Relaxed structures: Ca2ScWO6

In Ca2ScWO6, a fraction x of the Ca atoms was replaced by Mg. Every composition used one cell of 10 atoms with 2 of these sites, and the atoms and the lattice relaxed.

Ca2ScWO6 (C2/m), relaxed in PBEsol (our DFT code):
{"group": "C2/m", "cell": {"a": 9.5, "b": 5.571, "c": 5.54, "beta": 125.08}, "sites": [["Ca", "4i", 0.2487, 0, 0.728], ["O", "4i", 0.2396, 0.5, 0.8404], ["O", "8j", 0.0559, 0.2554, 0.3145], ["Sc", "2a", 0, 0, 0], ["W", "2d", 0, 0.5, 0.5]]}

Ca2ScWO6 (C2/m), relaxed in BEEF-vdW (VASP):
{"group": "C2/m", "cell": {"a": 9.666, "b": 5.665, "c": 5.621, "beta": 125.1}, "sites": [["Ca", "4i", 0.2489, 0, 0.7293], ["O", "4i", 0.2392, 0.5, 0.8388], ["O", "8j", 0.0548, 0.256, 0.3137], ["Sc", "2a", 0, 0, 0], ["W", "2d", 0, 0.5, 0.5]]}

Ca2ScWO6 (C2/m), relaxed in LDA (VASP):
{"group": "C2/m", "cell": {"a": 9.422, "b": 5.525, "c": 5.501, "beta": 125.1}, "sites": [["Ca", "4i", 0.2487, 0, 0.7266], ["O", "4i", 0.2403, 0.5, 0.8452], ["O", "8j", 0.0586, 0.2545, 0.3166], ["Sc", "2a", 0, 0, 0], ["W", "2d", 0, 0.5, 0.5]]}

Ca2ScWO6 (C2/m), relaxed in r2SCAN+D3(BJ)-ATM (our DFT code):
{"group": "C2/m", "cell": {"a": 9.522, "b": 5.574, "c": 5.555, "beta": 125.15}, "sites": [["Ca", "4i", 0.2486, 0, 0.7293], ["O", "4i", 0.2394, 0.5, 0.839], ["O", "8j", 0.0551, 0.2557, 0.314], ["Sc", "2a", 0, 0, 0], ["W", "2d", 0, 0.5, 0.5]]}

Ca2ScWO6 (C2/m), relaxed in HSE12+SOC (our DFT code):
{"group": "C2/m", "cell": {"a": 9.51, "b": 5.603, "c": 5.549, "beta": 125.34}, "sites": [["Ca", "4i", 0.2487, 0, 0.7259], ["O", "4i", 0.2362, 0.5, 0.8364], ["O", "8j", 0.0557, 0.2545, 0.3132], ["Sc", "2a", 0, 0, 0], ["W", "2d", 0, 0.5, 0.5]]}

Ca2ScWO6 (C2/m), relaxed in HSE06 (our DFT code):
{"group": "C2/m", "cell": {"a": 9.514, "b": 5.619, "c": 5.559, "beta": 125.34}, "sites": [["Ca", "4i", 0.2486, 0, 0.7245], ["O", "4i", 0.2353, 0.5, 0.8356], ["O", "8j", 0.0559, 0.2542, 0.313], ["Sc", "2a", 0, 0, 0], ["W", "2d", 0, 0.5, 0.5]]}

CaMgScWO6 (Cm), relaxed in PBEsol (our DFT code):
{"group": "Cm", "cell": {"a": 9.3, "b": 5.602, "c": 5.349, "beta": 124.63}, "sites": [["Ca", "2a", 0.2509, 0.5, 0.2777], ["Mg", "2a", 0.2496, 0, 0.704], ["O", "2a", 0.2381, 0.5, 0.8474], ["O", "2a", 0.2647, 0, 0.1117], ["O", "4b", 0.0692, 0.241, 0.3436], ["O", "4b", 0.4286, 0.2323, 0.6851], ["Sc", "2a", 0.0009, 0, 0.0007], ["W", "2a", 0, 0.5, 0.5012]]}

CaMgScWO6 (Cm), relaxed in BEEF-vdW (VASP):
{"group": "Cm", "cell": {"a": 9.45, "b": 5.691, "c": 5.41, "beta": 124.61}, "sites": [["Ca", "2a", 0.2505, 0.5, 0.2776], ["Mg", "2a", 0.2503, 0, 0.703], ["O", "2a", 0.2371, 0.5, 0.8468], ["O", "2a", 0.266, 0, 0.1096], ["O", "4b", 0.0698, 0.24, 0.3453], ["O", "4b", 0.4282, 0.2311, 0.6857], ["Sc", "2a", 0.4999, 0.5, 0.0001], ["W", "2a", 0.0001, 0.5, 0.501]]}

CaMgScWO6 (Cm), relaxed in LDA (VASP):
{"group": "Cm", "cell": {"a": 9.225, "b": 5.563, "c": 5.307, "beta": 124.65}, "sites": [["Ca", "2a", 0.2508, 0.5, 0.279], ["Mg", "2a", 0.2496, 0, 0.7026], ["O", "2a", 0.2392, 0.5, 0.8514], ["O", "2a", 0.264, 0, 0.1069], ["O", "4b", 0.0713, 0.2399, 0.3453], ["O", "4b", 0.4265, 0.2328, 0.6841], ["Sc", "2a", 0.0009, 0, 0.0005], ["W", "2a", 0.4998, 0, 0.5006]]}

CaMgScWO6 (Cm), relaxed in r2SCAN+D3(BJ)-ATM (our DFT code):
{"group": "Cm", "cell": {"a": 9.3, "b": 5.617, "c": 5.346, "beta": 124.66}, "sites": [["Ca", "2a", 0.2506, 0.5, 0.278], ["Mg", "2a", 0.2495, 0, 0.7018], ["O", "2a", 0.2369, 0.5, 0.8461], ["O", "2a", 0.266, 0, 0.1102], ["O", "4b", 0.0698, 0.2394, 0.3451], ["O", "4b", 0.4282, 0.2314, 0.6857], ["Sc", "2a", 0.001, 0, 0.0011], ["W", "2a", 0.4999, 0, 0.5011]]}

CaMgScWO6 (Cm), relaxed in HSE12+SOC (our DFT code):
{"group": "Cm", "cell": {"a": 9.3, "b": 5.63, "c": 5.332, "beta": 124.73}, "sites": [["Ca", "2a", 0.2495, 0.5, 0.2789], ["Mg", "2a", 0.2495, 0, 0.7003], ["O", "2a", 0.2347, 0.5, 0.8426], ["O", "2a", 0.2683, 0, 0.1129], ["O", "4b", 0.0697, 0.2379, 0.3444], ["O", "4b", 0.4285, 0.2318, 0.6862], ["Sc", "2a", 0.0017, 0, 0.0026], ["W", "2a", 0.4999, 0, 0.5017]]}

CaMgScWO6 (Cm), relaxed in HSE06 (our DFT code):
{"group": "Cm", "cell": {"a": 9.311, "b": 5.65, "c": 5.339, "beta": 124.78}, "sites": [["Ca", "2a", 0.2487, 0.5, 0.2797], ["Mg", "2a", 0.2492, 0, 0.699], ["O", "2a", 0.2339, 0.5, 0.8415], ["O", "2a", 0.2697, 0, 0.1134], ["O", "4b", 0.0701, 0.2373, 0.3442], ["O", "4b", 0.4285, 0.2319, 0.6863], ["Sc", "2a", 0.0018, 0, 0.0035], ["W", "2a", 0.4995, 0, 0.5017]]}

Mg2ScWO6 (C2/m), relaxed in PBEsol (our DFT code):
{"group": "C2/m", "cell": {"a": 9.21, "b": 5.574, "c": 5.152, "beta": 123.97}, "sites": [["Mg", "4i", 0.2493, 0.5, 0.3014], ["O", "4i", 0.233, 0.5, 0.8934], ["O", "8j", 0.0827, 0.2539, 0.3411], ["Sc", "2a", 0, 0, 0], ["W", "2d", 0, 0.5, 0.5]]}

Mg2ScWO6 (C2/m), relaxed in BEEF-vdW (VASP):
{"group": "C2/m", "cell": {"a": 9.345, "b": 5.642, "c": 5.197, "beta": 123.6}, "sites": [["Mg", "4i", 0.2485, 0.5, 0.1941], ["O", "4i", 0.2304, 0.5, 0.5654], ["O", "8j", 0.084, 0.2537, 0.8255], ["Sc", "2a", 0, 0, 0], ["W", "2d", 0, 0.5, 0.5]]}

Mg2ScWO6 (C2/m), relaxed in r2SCAN+D3(BJ)-ATM (our DFT code):
{"group": "C2/m", "cell": {"a": 9.212, "b": 5.575, "c": 5.138, "beta": 123.83}, "sites": [["Mg", "4i", 0.249, 0.5, 0.1941], ["O", "4i", 0.2308, 0.5, 0.5669], ["O", "8j", 0.0839, 0.2535, 0.8255], ["Sc", "2a", 0, 0, 0], ["W", "2d", 0, 0.5, 0.5]]}

Mg2ScWO6 (C2/m), relaxed in HSE12+SOC (our DFT code):
{"group": "C2/m", "cell": {"a": 9.196, "b": 5.572, "c": 5.122, "beta": 123.61}, "sites": [["Mg", "4i", 0.2486, 0.5, 0.1936], ["O", "4i", 0.2292, 0.5, 0.5664], ["O", "8j", 0.0836, 0.2526, 0.8248], ["Sc", "2a", 0, 0, 0], ["W", "2d", 0, 0.5, 0.5]]}

Mg2ScWO6 (C2/m), relaxed in HSE06 (our DFT code):
{"group": "C2/m", "cell": {"a": 9.205, "b": 5.586, "c": 5.131, "beta": 123.53}, "sites": [["Mg", "4i", 0.2483, 0.5, 0.192], ["O", "4i", 0.2277, 0.5, 0.5648], ["O", "8j", 0.0839, 0.2526, 0.8258], ["Sc", "2a", 0, 0, 0], ["W", "2d", 0, 0.5, 0.5]]}
